Relaxed structures: Cu2TlSe2

Biaxial strain was applied to Cu2TlSe2 in the (100) plane. Positive strain is tensile. Indices refer to the conventional cell of the ordered crystal (I4/mmm). The atoms and the rest of the lattice relaxed, so that the only stress is the imposed one.

Cu2TlSe2 (I4/mmm), relaxed in PBE (CP2K):
{"group": "I4/mmm", "cell": {"a": 3.894, "c": 14.491}, "sites": [["Cu", "4d", 0, 0.5, 0.25], ["Se", "4e", 0, 0, 0.3561], ["Tl", "2a", 0, 0, 0]]}

Cu2TlSe2 (I4/mmm), -2.4% biaxial strain in the (100) plane, relaxed in PBEsol (VASP):
{"group": "Immm", "cell": {"a": 3.691, "b": 3.862, "c": 13.788}, "sites": [["Cu", "4j", 0, 0.5, 0.2527], ["Se", "4i", 0, 0, 0.3612], ["Tl", "2a", 0, 0, 0]]}

Cu2TlSe2 (I4/mmm), -2.4% biaxial strain in the (100) plane, relaxed in PBE (CP2K):
{"group": "Immm", "cell": {"a": 3.801, "b": 3.965, "c": 14.142}, "sites": [["Cu", "4j", 0, 0.5, 0.2522], ["Se", "4i", 0, 0, 0.3584], ["Tl", "2a", 0, 0, 0]]}

Cu2TlSe2 (I4/mmm), -1.2% biaxial strain in the (100) plane, relaxed in PBEsol (VASP):
{"group": "Immm", "cell": {"a": 3.736, "b": 3.821, "c": 13.958}, "sites": [["Cu", "4j", 0, 0.5, 0.2512], ["Se", "4i", 0, 0, 0.3601], ["Tl", "2a", 0, 0, 0]]}

Cu2TlSe2 (I4/mmm), -1.2% biaxial strain in the (100) plane, relaxed in PBE (CP2K):
{"group": "Immm", "cell": {"a": 3.848, "b": 3.929, "c": 14.315}, "sites": [["Cu", "4j", 0, 0.5, 0.2512], ["Se", "4i", 0, 0, 0.3572], ["Tl", "2a", 0, 0, 0]]}

Cu2TlSe2 (I4/mmm), +1.2% biaxial strain in the (100) plane, relaxed in PBEsol (VASP):
{"group": "Immm", "cell": {"a": 3.745, "b": 3.827, "c": 14.297}, "sites": [["Cu", "4j", 0, 0.5, 0.2513], ["Se", "4i", 0, 0, 0.3579], ["Tl", "2a", 0, 0, 0]]}

Cu2TlSe2 (I4/mmm), +1.2% biaxial strain in the (100) plane, relaxed in PBE (CP2K):
{"group": "Immm", "cell": {"a": 3.86, "b": 3.941, "c": 14.663}, "sites": [["Cu", "4j", 0, 0.5, 0.2516], ["Se", "4i", 0, 0, 0.3549], ["Tl", "2a", 0, 0, 0]]}

Cu2TlSe2 (I4/mmm), +2.4% biaxial strain in the (100) plane, relaxed in PBEsol (VASP):
{"group": "Immm", "cell": {"a": 3.709, "b": 3.872, "c": 14.466}, "sites": [["Cu", "4j", 0, 0.5, 0.2525], ["Se", "4i", 0, 0, 0.3568], ["Tl", "2a", 0, 0, 0]]}

Cu2TlSe2 (I4/mmm), +2.4% biaxial strain in the (100) plane, relaxed in PBE (CP2K):
{"group": "Immm", "cell": {"a": 3.832, "b": 3.988, "c": 14.837}, "sites": [["Cu", "4j", 0, 0.5, 0.2522], ["Se", "4i", 0, 0, 0.3537], ["Tl", "2a", 0, 0, 0]]}

Cu2TlSe2 (I4/mmm), +2.4% biaxial strain in the (100) plane, other dimensions held, relaxed in PBEsol (VASP):
{"group": "Immm", "cell": {"a": 3.782, "b": 3.872, "c": 14.466}, "sites": [["Cu", "4j", 0, 0.5, 0.2513], ["Se", "4i", 0, 0, 0.3557], ["Tl", "2a", 0, 0, 0]]}

Cu2TlSe2 (I4/mmm), +2.4% biaxial strain in the (100) plane, other dimensions held, relaxed in PBE (CP2K):
{"group": "Immm", "cell": {"a": 3.895, "b": 3.988, "c": 14.837}, "sites": [["Cu", "4j", 0, 0.5, 0.2518], ["Se", "4i", 0, 0, 0.3528], ["Tl", "2a", 0, 0, 0]]}
